Relaxed structures: GeSiCSn

In GeSiCSn, every Ge atom was replaced by Ti, Zr, Ta or Pb. Each began in the structure of GeSiCSn, and the atoms and the lattice relaxed within its symmetry.

GeSiCSn (Pmn21), unstable to distortion according to a learned potential, relaxed in PBEsol (Quantum ESPRESSO):
{"group": "Pmn2_1", "cell": {"a": 3.104, "b": 8.644, "c": 5.011}, "sites": [["C", "2a", 0, 0.9326, 0.0071], ["Ge", "2a", 0, 0.333, 0.8966], ["Si", "2a", 0, 0.0656, 0.7165], ["Sn", "2a", 0, 0.669, 0.8799]]}

ZrSiCSn (Pmn21), held on the lattice of GeSiCSn, relaxed in PBEsol (Quantum ESPRESSO):
{"group": "Pmn2_1", "cell": {"a": 3.103, "b": 8.642, "c": 5.012}, "sites": [["C", "2a", 0, 0.9647, 0.023], ["Si", "2a", 0, 0.0716, 0.7121], ["Sn", "2a", 0, 0.7123, 0.8759], ["Zr", "2a", 0, 0.382, 0.889]]}
